Computed properties of Ag2AlGaS4 (P2221)

This crystal was built from AgGaS2 (Cc) by making a 2 + 2 superlattice of Ga and Al (001) planes.

VASP relaxed the cell in HSE06, with PBE PAW potentials (Al, S, Ga_d, Ag), a 450 eV cutoff, Gaussian smearing of 0.02 eV, 25% exact exchange screened at 0.2 1/Å, and energies, forces and stresses corrected to twice the k-points along each axis by r2SCAN's change. A copy was also relaxed with r2SCAN (VASP) and the machine-learned potential PET-OMAD-S+D3(BJ).

Computing times, on virtual CPUs of a shared Intel Xeon server
Method | k-points | One run
HSE06 (VASP) | 3×3×2 | 6.6 min on 16 CPUs
r2SCAN (VASP) | 5×5×3 | 4.8 min on 2 CPUs
SCAN (VASP) | 5×5×3 | 13 min on 1 CPU
SCAN0 (VASP) | 3×3×2 | 7.3 min on 12 CPUs
PET-OMAD-S+D3(BJ) | n/a | under 1 s on 1 CPU
One run is the wall time to compute the 16-atom cell from scratch, at fixed geometry with those k-points, plus any analysis of its bands, orbitals and charges, which differs between methods. Semilocal runs correct the energies, forces and stresses of HSE06 (VASP) for a coarse k-mesh, and a single run's time leaves them out.

The formation energy's elemental references include the S8 molecule. The HSE06 k-mesh is coarse, which can put its gap about 0.05 eV off.

Orthorhombic, P2221 (No. 17), with a = 5.751 Å, b = 10.410 Å, c = 5.753 Å
S 4e (0.249, 0.7477, 0.044), 2b (0.798, 1/2, 0), 2a (0.710, 0, 0)
Al 2c (0, 0.6247, 1/4)
Ga 2d (1/2, 0.1252, 3/4)
Ag 2d (1/2, 0.3778, 1/4), 2c (0, 0.1279, 1/4)

Method | Band gap (eV) | Formation energy (eV/atom) | Volume per atom (Å³) | Bulk modulus (GPa)
HSE06 | 2.69 | −0.760 | 21.52 | n/a
r2SCAN | 1.99 | −0.780 | 21.32 | n/a
PET-OMAD-S+D3(BJ) | n/a | −0.685 | 20.18 | 76

In HSE06 the gap is direct in this ordered cell; the valence edge is mainly S p and Ag d; the conduction edge is mainly S s, Ag s and Ga s. SCAN0 typically makes a semiconductor's gap 0.7 eV too wide. The hybrid SCAN0 in the program VASP disagrees on the band gap, giving 3.60 eV. PBEsol in the program GPAW disagrees on the band gap, giving 1.27 eV.

At 0 K, PET-OMAD-S+D3(BJ) finds no imaginary vibration in a supercell of 64 atoms.